Computed properties of Mg2Al2O5 (P-1)

This crystal was modelled from Mg2B2O5 (P-1) by replacing B by Al.

Method
We optimised the atoms and lattice with plane-wave PBE in VASP, keeping the symmetry. We then ran the hybrid PBE0@PBE (GPAW) and r2SCAN (VASP) on the result.

Computing times, on virtual CPUs of a shared server
Method | k-points | One run
PBE (VASP) | 7×4×3 | not given
r2SCAN (VASP) | 7×4×3 | not given
PBE0@PBE (GPAW) | 4×2×2 | 6.3 min on 4 CPUs
One run is the wall time to compute the 18-atom cell from scratch, at fixed geometry with those k-points, plus any analysis of its bands, orbitals and charges, which differs between methods.

The cell's proportions changed by 30% as it relaxed. The relaxed crystal lies within 0.1 Å of the higher symmetry C2/m. In a test of crystals so near a higher symmetry, about one in twenty had stopped over 1 meV per atom short of its minimum.

Properties
Band gap (eV): PBE gives 3.33, PBE0@PBE gives 5.81, r2SCAN gives 4.00
Formation energy (eV/atom): PBE gives −2.804
Volume per atom (Å³): PBE gives 11.17
Harmonic-mean electron mass (m_e): PBE gives 0.391, r2SCAN gives 0.409

In PBE the gap is nearly direct; the valence edge is mainly O p; the conduction edge is mainly O s and Al s. The machine-learned potential SevenNet-l3i5+D3(BJ) has no result, as it relaxes the crystal to another structure.

Structure
The crystal is triclinic (P-1). Its primitive cell in extended XYZ format, in Å:
18
Lattice="2.9932 0.048 0.2724 -0.1269 7.1622 0.1407 0.7178 -2.4212 9.3936" pbc="T T T"
Al 2.875 1.96 1.344
Al 0.709 2.829 8.462
Al 2.354 4.723 6.632
Al 1.23 0.066 3.174
O 1.138 5.484 3.256
O 2.446 -0.695 6.551
O 1.099 1.233 4.43
O 2.486 3.556 5.377
O 2.816 0.4 2.267
O 0.768 4.389 7.54
O 1.393 5.281 0.246
O 2.191 -0.492 9.561
O 2.748 3.225 2.519
O 0.837 1.564 7.287
Mg 0.829 -0.376 7.67
Mg 2.755 5.165 2.137
Mg 2.469 1.436 5.927
Mg 1.115 3.353 3.879

Mg has 6 O at 1.98 to 2.41 Å; Al has 4 O at 1.72 to 1.86 Å.